Monoclinic Zr8CN2 from first principles

The starting structure is a calculated one from the Alexandria database (agm005871167).

Method
r2SCAN: meta-GGA DFT (our DFT code), gave the structure
HSE06: hybrid DFT (our DFT code), at the r2SCAN geometry
PBEsol: plane-wave DFT (our DFT code), relaxed for itself
PET-OMAD-S: machine-learned potential, relaxed for itself

Computing times, on virtual CPUs of a shared AMD EPYC server
Method | k-points | One run
r2SCAN (our DFT code) | 6×6×7 | 1.8 min on 1 CPU
r2SCAN (VASP) | 6×6×7 | not given
PBEsol (our DFT code) | 6×6×7 | 63 s on 1 CPU
r2SCAN (our DFT code, second run) | 6×6×7 | 59 s on 1 CPU
HSE06 (our DFT code) | 6×6×7 | 51 s on 8 CPUs
PET-OMAD-S | n/a | under 1 s on 1 CPU
One run is the wall time to compute the 11-atom cell from scratch, at fixed geometry with those k-points, plus any analysis of its bands, orbitals and charges, which differs between methods.

The formation energy's elemental references include diamond-cubic C. HSE06 tends to make a metal's bands too wide and its moments too large, so a GGA is often nearer to measurement. The density of states is a broadened average over interpolated bands, and can be 20% or more from the value at the Fermi level itself.

Structure
data_Zr8CN2
_symmetry_space_group_name_H-M 'C2/m'
_symmetry_Int_Tables_number 12
_cell_length_a 10.387
_cell_length_b 7.698
_cell_length_c 4.952
_cell_angle_alpha 90
_cell_angle_beta 90.75
_cell_angle_gamma 90
loop_
_atom_site_label
_atom_site_fract_x
_atom_site_fract_y
_atom_site_fract_z
C1 0 0 0
N1 0.61 0 0.2528
Zr1 0.1778 0 0.7423
Zr2 0.3933 0 0.2484
Zr3 0.1038 0.2099 0.24

Stability
At 0 K, PBEsol finds no imaginary vibration at the zone centre.

Properties
Property | r2SCAN | HSE06 | PBEsol | PET-OMAD-S
Formation energy (eV/atom) | −0.903 | n/a | −0.865 | −0.894
Volume per atom (Å³) | 18.00 | n/a | 17.41 | 17.37
Bulk modulus (GPa) | n/a | n/a | 141 | 128
Density of states within 0.4 eV of E_F (states/eV per atom) | 0.60 | 0.43 | 0.69 | n/a
Highest phonon at Γ (cm⁻¹) | n/a | n/a | 627 | 613

It has no band gap in r2SCAN, and the states at the Fermi level are mainly Zr d. It has none in HSE06 either.